Tetragonal Hf2NbAs from first principles

Hf2NbAs was built from Hf2NbSb (P4/mmm) by replacing Sb by As.

Method
The geometry is from r2SCAN (our DFT code, 500 eV cutoff) under symmetry constraints. Single-point runs followed with RPA@r2SCAN (VASP). Values from the hybrid HSE06 (our DFT code) and PBEsol (our DFT code) follow a separate relaxation.

Computing times, on virtual CPUs of a shared AMD EPYC server
Method | k-points | One run
r2SCAN (our DFT code) | 11×11×6 | 36 s on 1 CPU
r2SCAN (VASP) | 11×11×6 | not given
PBEsol (our DFT code) | 11×11×6 | 32 s on 1 CPU
rSCAN (GPAW) | 11×11×6 | not given
SCAN+rVV10 (VASP) | 11×11×6 | not given
HSE06 (our DFT code) | 9×9×5 | 30 s on 4 CPUs
RPA@r2SCAN (VASP) | n/a | not given
PBEsol+DMFT (w2dynamics) | 14×14×8 | not given
One run is the wall time to compute the 4-atom cell from scratch, at fixed geometry with those k-points, plus any analysis of its bands, orbitals and charges, which differs between methods. The RPA's time for a cell covers about twenty starts of its program, on the primitive cell and several k-meshes, which count as one run. DMFT's k-points and times are for primitive cells, which can have fewer atoms, and one run covers its bands and all the iterations of its loop.

The RPA's numerical error is about 5 meV per atom in a crystal with a clear gap and 15 in one without, or at times three times that, so it doesn't resolve smaller differences. HSE06 tends to make a metal's bands too wide and its moments too large, so a GGA is often nearer to measurement. The density of states is a broadened average over interpolated bands, and can be 20% or more from the value at the Fermi level itself.

Structure
The crystal is tetragonal (P4/mmm). Its primitive cell in POSCAR format:
Hf2NbAs
1.0
3.5148 0 0
0 3.5148 0
0 0 6.1059
Nb As Hf
1 1 2
Direct
0.5 0.5 0
0.5 0.5 0.5
0 0 0.2568
0 0 0.7432

Stability
At 0 K, r2SCAN finds no imaginary vibration at the zone centre.

Properties
Property | Method and value
Formation energy (eV/atom) | r2SCAN gives −0.525, HSE06 gives −0.542, PBEsol gives −0.497, RPA@r2SCAN gives −0.498
Volume per atom (Å³) | r2SCAN gives 18.86, HSE06 gives 18.86, PBEsol gives 18.36
Bulk modulus (GPa) | HSE06 gives 144, PBEsol gives 145
Density of states at E_F (states/eV per atom) | r2SCAN gives 0.51, HSE06 gives 0.39, PBEsol gives 0.59
Shear modulus (GPa) | HSE06 gives 85, PBEsol gives 76
Debye temperature from elasticity (K) | HSE06 gives 337, PBEsol gives 319
Highest phonon at Γ (cm⁻¹) | r2SCAN gives 212, HSE06 gives 214, PBEsol gives 209

It has no band gap in r2SCAN, and the states at the Fermi level are mainly Hf d and Nb d. It has none in HSE06 either. Dynamical mean-field theory (PBEsol+DMFT in w2dynamics; U = 3 eV and J = 0.48 eV on Nb d; a static U of 2 eV on As p) describes the paramagnet at 600 K. Such results depend on U and J, and some true Mott insulators stay metals. The paramagnet is a Fermi liquid. It has a mass enhancement of 1.1 and no large unscreened d moment.